Tetragonal HfTi3C2N2 from first principles

The starting structure is that of TiN (Fm-3m), with 1/4 of the Ti replaced by Hf and 1/2 of the N replaced by C in one ordered arrangement.

We optimised the atoms and lattice with plane-wave r2SCAN in our DFT code, keeping the symmetry. We then ran the hybrid HSE06 (our DFT code) on the result. For comparison we relaxed it with PBEsol (our DFT code).

Computing times, on virtual CPUs of a shared AMD EPYC server
Method | k-points | One run
r2SCAN (our DFT code) | 12×12×5 | 49 s on 1 CPU
r2SCAN (VASP) | 12×12×5 | not given
PBEsol (our DFT code) | 12×12×5 | 41 s on 1 CPU
MS1 (VASP) | 12×12×5 | not given
r2SCAN+SOC (our DFT code) | 12×12×5 | 2.5 min on 1 CPU
HISS (our DFT code) | 11×11×5 | 1.9 min on 6 CPUs
HSE06 (our DFT code) | 11×11×5 | 54 s on 6 CPUs
One run is the wall time to compute the 8-atom cell from scratch, at fixed geometry with those k-points, plus any analysis of its bands, orbitals and charges, which differs between methods.

The formation energy's elemental references include diamond-cubic C. HSE06 tends to make a metal's bands too wide and its moments too large, so a GGA is often nearer to measurement. The density of states is a broadened average over interpolated bands, and can be 20% or more from the value at the Fermi level itself.

Formation energy (eV/atom): r2SCAN gives −1.477, PBEsol gives −1.397
Volume per atom (Å³): r2SCAN gives 10.46, PBEsol gives 10.24
Bulk modulus (GPa): PBEsol gives 271
Density of states at E_F (states/eV per atom): r2SCAN gives 0.27, HSE06 gives 0.21, PBEsol gives 0.28
Shear modulus (GPa): PBEsol gives 202
Debye temperature from elasticity (K): PBEsol gives 782

It has no band gap in r2SCAN, and the states at the Fermi level are mainly Ti d. It has none in HISS or HSE06 either.

At 0 K, PBEsol finds no imaginary vibration at the zone centre.

data_HfTi3C2N2
_symmetry_space_group_name_H-M 'P4mm'
_symmetry_Int_Tables_number 99
_cell_length_a 3.102
_cell_length_b 3.102
_cell_length_c 8.695
_cell_angle_alpha 90
_cell_angle_beta 90
_cell_angle_gamma 90
loop_
_atom_site_label
_atom_site_fract_x
_atom_site_fract_y
_atom_site_fract_z
C1 0.5 0.5 0.5108
C2 0 0 0.243
N1 0 0 0.7529
N2 0.5 0.5 0.991
Ti1 0 0 0.9968
Ti2 0.5 0.5 0.747
Ti3 0 0 0.5079
Hf1 0.5 0.5 0.2505